Computed properties of CaMg5Se6 (C2/m)

The starting structure is a calculated one from the Alexandria database (agm006137175).

Method
We optimised the atoms and lattice with plane-wave r2SCAN in our DFT code, keeping the symmetry. We then ran TASK (GPAW) on the result. For comparison we relaxed it with PBEsol (our DFT code) and the machine-learned potential SevenNet-l3i5+D3(BJ).

Computing times, on virtual CPUs of a shared AMD EPYC server
Method | k-points | One run
r2SCAN (our DFT code) | 5×5×4 | 80 s on 1 CPU
PBEsol (our DFT code) | 5×5×4 | 51 s on 1 CPU
r2SCAN+rVV10 (our DFT code) | 5×5×4 | 36 s on 1 CPU
TASK (GPAW) | 5×5×4 | not given
HSE06 (our DFT code) | 3×3×2 | 64 s on 1 CPU
PBE0 (our DFT code) | 3×3×2 | 71 s on 1 CPU
HSE06+BSE (VASP) | 6×6×5 | not given
SevenNet-l3i5+D3(BJ) | n/a | under 1 s on 1 CPU
One run is the wall time to compute the 12-atom cell from scratch, at fixed geometry with those k-points, plus any analysis of its bands, orbitals and charges, which differs between methods. The time of a method with +BSE in its name includes its semilocal bands and screening, but not the run whose gap it borrows.

TASK is a meta-GGA for band gaps, whose exchange depends strongly on the kinetic energy density, with LDA correlation.

Structure
Monoclinic, C2/m (No. 12), with a = 6.804 Å, b = 11.792 Å, c = 6.800 Å, β = 109.5°
Mg 2d (0, 1/2, 1/2), 4g (0, 0.3323, 0), 4h (0, 0.1662, 1/2)
Ca 2a (0, 0, 0)
Se 4i (0.259, 0, 0.740), 8j (0.259, 0.1730, 0.255)

Ca has 6 Se at 2.87 to 2.88 Å; Mg has 6 Se at 2.67 to 2.80 Å.

Properties
Property | r2SCAN | PBEsol | SevenNet-l3i5+D3(BJ) | TASK
Band gap (eV) | 2.83 | 2.14 | n/a | 4.44
Formation energy (eV/atom) | −1.589 | −1.382 | −1.400 | n/a
Volume per atom (Å³) | 21.43 | 21.08 | 20.89 | n/a
Mean static permittivity | 17.6 | 17.5 | n/a | n/a
Bulk modulus (GPa) | n/a | 62 | 64 | n/a
Harmonic-mean electron mass (m_e) | 0.359 | 0.343 | n/a | 0.413
Harmonic-mean hole mass (m_e) | 0.41 | 0.36 | n/a | 0.48
Mean electronic permittivity | 5.69 | 6.60 | n/a | n/a
Shear modulus (GPa) | n/a | 40 | 36 | n/a

In r2SCAN the gap is indirect; the valence edge is mainly Se p; the conduction edge is mainly Mg s. Excitons were added by the Bethe-Salpeter equation (HSE06+BSE, in VASP), on r2SCAN bands moved rigidly to the gap of HSE06. The equation's k-mesh and limited bands can put its refractive index 5% off, or 10% near the absorption edge. HSE06's gap is often 1 to 3 eV too narrow in a wide-gap crystal, and about 1 eV in a thin film, which puts the excitons too low by as much, and an index up to 15% too high. In HSE06+BSE, the mean refractive index at 589 nm is 2.68.

Stability
At 0 K, r2SCAN finds no imaginary vibration at the zone centre.